Relaxed structures: Ge3Si

Biaxial strain was applied to Ge3Si in the (0001) plane. Positive strain is tensile. The atoms and the rest of the lattice relaxed, so that the only stress is the imposed one.

Ge3Si (P3m1), relaxed in PBE+D3(BJ) (ABINIT):
{"group": "P3m1", "cell": {"a": 3.959, "c": 6.535}, "sites": [["Ge", "1a", 0, 0, 0.0681], ["Ge", "1c", "2/3", "1/3", 0.5579], ["Ge", "1c", "2/3", "1/3", 0.9365], ["Si", "1a", 0, 0, 0.4375]]}

Ge3Si (P3m1), -1.5% biaxial strain in the (0001) plane, relaxed in r2SCAN (VASP):
{"group": "P3m1", "cell": {"a": 3.889, "c": 6.548}, "sites": [["Ge", "1a", 0, 0, 0.0688], ["Ge", "1c", "2/3", "1/3", 0.5597], ["Ge", "1c", "2/3", "1/3", 0.9353], ["Si", "1a", 0, 0, 0.4363]]}

Ge3Si (P3m1), -1.5% biaxial strain in the (0001) plane, relaxed in PBEsol (Quantum ESPRESSO):
{"group": "P3m1", "cell": {"a": 3.89, "c": 6.542}, "sites": [["Ge", "1a", 0, 0, 0.0688], ["Ge", "1c", "2/3", "1/3", 0.5596], ["Ge", "1c", "2/3", "1/3", 0.9352], ["Si", "1a", 0, 0, 0.4364]]}

Ge3Si (P3m1), -1.5% biaxial strain in the (0001) plane, relaxed in PBE+D3(BJ) (ABINIT):
{"group": "P3m1", "cell": {"a": 3.9, "c": 6.562}, "sites": [["Ge", "1a", 0, 0, 0.0695], ["Ge", "1c", "2/3", "1/3", 0.5591], ["Ge", "1c", "2/3", "1/3", 0.935], ["Si", "1a", 0, 0, 0.4364]]}

Ge3Si (P3m1), -3% biaxial strain in the (0001) plane, relaxed in r2SCAN (VASP):
{"group": "P3m1", "cell": {"a": 3.83, "c": 6.578}, "sites": [["Ge", "1a", 0, 0, 0.0702], ["Ge", "1c", "2/3", "1/3", 0.561], ["Ge", "1c", "2/3", "1/3", 0.9338], ["Si", "1a", 0, 0, 0.435]]}

Ge3Si (P3m1), -3% biaxial strain in the (0001) plane, relaxed in PBEsol (Quantum ESPRESSO):
{"group": "P3m1", "cell": {"a": 3.83, "c": 6.577}, "sites": [["Ge", "1a", 0, 0, 0.0704], ["Ge", "1c", "2/3", "1/3", 0.5611], ["Ge", "1c", "2/3", "1/3", 0.9335], ["Si", "1a", 0, 0, 0.4349]]}

Ge3Si (P3m1), -3% biaxial strain in the (0001) plane, relaxed in PBE+D3(BJ) (ABINIT):
{"group": "P3m1", "cell": {"a": 3.84, "c": 6.593}, "sites": [["Ge", "1a", 0, 0, 0.071], ["Ge", "1c", "2/3", "1/3", 0.5606], ["Ge", "1c", "2/3", "1/3", 0.9334], ["Si", "1a", 0, 0, 0.435]]}

Ge3Si (P3m1), -3% biaxial strain in the (0001) plane, relaxed in rSCAN (GPAW):
{"group": "P3m1", "cell": {"a": 3.835, "c": 6.589}, "sites": [["Ge", "1a", 0, 0, 0.0699], ["Ge", "1c", "2/3", "1/3", 0.5613], ["Ge", "1c", "2/3", "1/3", 0.9338], ["Si", "1a", 0, 0, 0.435]]}

Ge3Si (P3m1), -4.5% biaxial strain in the (0001) plane, relaxed in r2SCAN (VASP):
{"group": "P3m1", "cell": {"a": 3.771, "c": 6.611}, "sites": [["Ge", "1a", 0, 0, 0.0717], ["Ge", "1c", "2/3", "1/3", 0.5626], ["Ge", "1c", "2/3", "1/3", 0.9321], ["Si", "1a", 0, 0, 0.4337]]}

Ge3Si (P3m1), -4.5% biaxial strain in the (0001) plane, relaxed in PBEsol (Quantum ESPRESSO):
{"group": "P3m1", "cell": {"a": 3.771, "c": 6.62}, "sites": [["Ge", "1a", 0, 0, 0.0724], ["Ge", "1c", "2/3", "1/3", 0.5627], ["Ge", "1c", "2/3", "1/3", 0.9316], ["Si", "1a", 0, 0, 0.4332]]}

Ge3Si (P3m1), -4.5% biaxial strain in the (0001) plane, relaxed in PBE+D3(BJ) (ABINIT):
{"group": "P3m1", "cell": {"a": 3.781, "c": 6.635}, "sites": [["Ge", "1a", 0, 0, 0.0731], ["Ge", "1c", "2/3", "1/3", 0.5622], ["Ge", "1c", "2/3", "1/3", 0.9315], ["Si", "1a", 0, 0, 0.4332]]}

Ge3Si (P3m1), -4.5% biaxial strain in the (0001) plane, other dimensions held, relaxed in r2SCAN (VASP):
{"group": "P3m1", "cell": {"a": 3.771, "c": 6.522}, "sites": [["Ge", "1a", 0, 0, 0.071], ["Ge", "1c", "2/3", "1/3", 0.5619], ["Ge", "1c", "2/3", "1/3", 0.9327], ["Si", "1a", 0, 0, 0.4344]]}

Ge3Si (P3m1), -4.5% biaxial strain in the (0001) plane, other dimensions held, relaxed in PBEsol (Quantum ESPRESSO):
{"group": "P3m1", "cell": {"a": 3.771, "c": 6.511}, "sites": [["Ge", "1a", 0, 0, 0.0715], ["Ge", "1c", "2/3", "1/3", 0.5618], ["Ge", "1c", "2/3", "1/3", 0.9325], ["Si", "1a", 0, 0, 0.4342]]}

Ge3Si (P3m1), -4.5% biaxial strain in the (0001) plane, other dimensions held, relaxed in PBE+D3(BJ) (ABINIT):
{"group": "P3m1", "cell": {"a": 3.781, "c": 6.535}, "sites": [["Ge", "1a", 0, 0, 0.0719], ["Ge", "1c", "2/3", "1/3", 0.5614], ["Ge", "1c", "2/3", "1/3", 0.9324], ["Si", "1a", 0, 0, 0.4343]]}
